Relaxed structures: CaMnSb2

Films of CaMnSb2 with (100) faces were cut to different thicknesses. Each has the bulk's composition, and bare surfaces. The in-plane lattice was held at the bulk's, and all atoms relaxed.

CaMnSb2 (P4/nmm), spin-polarized, not the ground state, relaxed in PBEsol:
{"group": "P4/nmm", "origin": 2, "cell": {"a": 4.291, "c": 10.227}, "sites": [["Ca", "2c", 0.25, 0.25, 0.7409], ["Mn", "2a", 0.25, 0.75, 0], ["Sb", "2b", 0.25, 0.75, 0.5], ["Sb", "2c", 0.25, 0.25, 0.1493]]}

The (100) surface of CaMnSb2 (P4/nmm), 4.3 Å film, spin-polarized, not the ground state, relaxed in PBEsol:
8
Lattice="4.2909 0 0 0 10.2247 0 0 0 15.1454" pbc="T T F"
Sb 2.145 9.95 5.673
Sb 0 4.555 6.734
Ca 0 7.696 6.741
Mn 0 0.527 6.85
Mn 2.145 9.697 8.296
Ca 2.145 2.529 8.404
Sb 2.145 5.67 8.411
Sb 0 0.275 9.472

The (100) surface of CaMnSb2 (P4/nmm), 6.4 Å film, spin-polarized, not the ground state, relaxed in PBEsol:
12
Lattice="4.2909 0 0 0 10.2247 0 0 0 17.2909" pbc="T T F"
Ca 2.145 2.478 6.366
Sb 0 4.824 6.428
Sb 2.145 9.093 6.494
Mn 0 10.065 7.385
Mn 2.145 0.311 8.645
Sb 0 2.066 8.645
Sb 2.145 4.949 8.645
Ca 0 7.323 8.645
Mn 0 10.065 9.906
Sb 2.145 9.093 10.797
Ca 2.145 2.478 10.925
Sb 0 4.824 10.863

The (100) surface of CaMnSb2 (P4/nmm), 8.6 Å film, spin-polarized, not the ground state, relaxed in PBEsol:
16
Lattice="4.2909 0 0 0 10.2247 0 0 0 19.4363" pbc="T T F"
Sb 0 4.804 6.423
Sb 2.145 9.248 6.636
Ca 2.145 2.248 6.662
Mn 0 10.215 7.582
Ca 0 7.35 8.272
Sb 2.145 4.879 8.379
Mn 2.145 0.221 9.074
Sb 0 1.993 9.053
Sb 2.145 8.232 10.383
Mn 0 10.004 10.363
Sb 0 5.346 11.057
Ca 2.145 2.875 11.165
Mn 2.145 0.009 11.854
Sb 0 0.977 12.8
Ca 0 7.977 12.774
Sb 2.145 5.421 13.013

The (100) surface of CaMnSb2 (P4/nmm), 10.7 Å film, spin-polarized, not the ground state, relaxed in PBEsol:
20
Lattice="4.2909 0 0 0 10.2247 0 0 0 21.5817" pbc="T T F"
Sb 0 4.872 6.39
Sb 2.145 9.093 6.525
Ca 2.145 2.418 6.623
Mn 0 10.169 7.216
Sb 2.145 5.067 8.452
Ca 0 7.478 8.505
Mn 2.145 0.076 8.933
Sb 0 1.719 8.938
Ca 2.145 2.885 10.791
Sb 0 5.208 10.791
Sb 2.145 8.501 10.791
Mn 0 10.086 10.791
Mn 2.145 0.076 12.649
Sb 0 1.719 12.644
Sb 2.145 5.067 13.13
Ca 0 7.478 13.076
Mn 0 10.169 14.366
Ca 2.145 2.418 14.959
Sb 2.145 9.093 15.056
Sb 0 4.872 15.191
